Magnetic moments of Rb4Cu3CoF12 (Amm2)

The starting structure is that of K4MgCu3F12 (Cmmm), with Mg replaced by Co, and K replaced by Rb.

VASP relaxed the atoms and the lattice in PBE+U, with PBE PAW potentials (F, Co, Cu, Rb_sv), a 520 eV cutoff, Gaussian smearing of 0.05 eV, U = 3.32 eV on Co d and 3×3×6 k-points along the computed cell's own vectors. r2SCAN was run once at that geometry, with no U, from the same starting spins. The spins are collinear and spin–orbit coupling is left out, so no moment has an orbital part. An atom's moment is the part within a sphere round it, so the atoms' moments needn't add up to the cell's. In a test, such moments on V to Ni lay typically 0.2 to 0.4 μB from measured ordered moments. In a test, a search of spin orders like the one below ended with antiparallel spins for three in four known antiferromagnets, and with parallel ones for seven in eight ferromagnets.

Computing times, on virtual CPUs of a shared Intel Xeon server
Method | k-points | Work | Runs | Total CPU time
PBE+U (VASP) | 3×3×6 | 1 cell of 20 atoms, relaxed | 22 | 33 h
r2SCAN (VASP) | 3×3×6 | 1 cell of 20 atoms, fixed geometry | 1 | 9.3 h
A total includes any relaxation, mostly from another method's geometry, and further runs for band edges, spin states, other properties or references, whose cells and meshes can differ.

In a metal, r2SCAN tends to overstate moments. The PBE+U formation energy is against the pure elements, each relaxed by the same method but with no U on Co. It includes the fitted corrections of Wang et al. (2021) that the Materials Project uses: −0.462 eV for each F and −1.638 eV for each Co. In a test on known compounds, such values lay typically 0.05 eV per atom from measured enthalpies, and over 0.18 in one case of ten. It doesn't show whether the crystal is stable against other compounds.

The crystal is orthorhombic, Amm2 (No. 38), with a = 4.164 Å, b = 8.290 Å, c = 16.685 Å. These and the sites are of the conventional cell, and the computed one has 20 atoms.

Element | Site | Position | Spin moment in PBE+U (μB) | Spin moment in r2SCAN (μB)
F | 4d | 0, 0.2526, 0.0000 | −0.02 | 0.00
F | 4d | 0, 0.2595, 0.2494 | −0.03 | −0.06
F | 2a | 0, 0, 0.3711 | 0.02 | 0.02
F | 2a | 0, 0, 0.6237 | −0.09 | −0.09
F | 2a | 0, 0, 0.8782 | 0.00 | 0.03
F | 2a | 0, 0, 0.1260 | 0.04 | 0.07
F | 2b | 1/2, 0, 0.4983 | −0.07 | −0.07
F | 2b | 1/2, 0, 0.7498 | −0.06 | −0.07
F | 2b | 1/2, 0, 0.0015 | 0.04 | 0.05
F | 2b | 1/2, 0, 0.2494 | 0.06 | 0.06
Co | 2a | 0, 0, 0.0005 | 2.76 | 2.80
Cu | 2a | 0, 0, 0.2497 | 0.51 | 0.60
Cu | 2a | 0, 0, 0.4995 | −0.63 | −0.68
Cu | 2a | 0, 0, 0.7491 | −0.59 | −0.76
Rb | 4e | 1/2, 0.2497, 0.3739 | 0.00 | 0.00
Rb | 4e | 1/2, 0.2523, 0.1255 | 0.00 | 0.00

Property | Method and value
Net spin moment of the 20-atom cell | PBE+U gives 1.91 μB, r2SCAN gives 1.89 μB
Formation energy | PBE+U gives −2.417 eV/atom
Volume | PBE+U gives 14.40 Å³ per atom

In PBE+U the state given has antiparallel spins that don't cancel, and no gap or one of under 0.1 eV. Its spins started with sizes of 4 μB on Co and 1 μB on Cu. The crystal was first relaxed from a start with parallel spins, and two other patterns of signs were then tried at that geometry. The lower lay 13 meV per atom of Co or Cu below the first state, so it was relaxed in its turn and was taken further. The first had parallel spins, with a net moment of 5.84 μB for this cell. An order that wasn't tried may lie lower. While the symmetry was kept, the lowest of these states had partly filled d levels and no gap. So it was relaxed again with no symmetry, which lets the d orbitals fill otherwise. That lowered it by 9 meV per atom, and gave the structure and values here. The orders weren't compared again. Any distortions of under 0.02 Å were then averaged out. The crystal started in the space group Cmmm and ended in Amm2. That change may belong to this one state at 0 K, and need not be seen in a sample.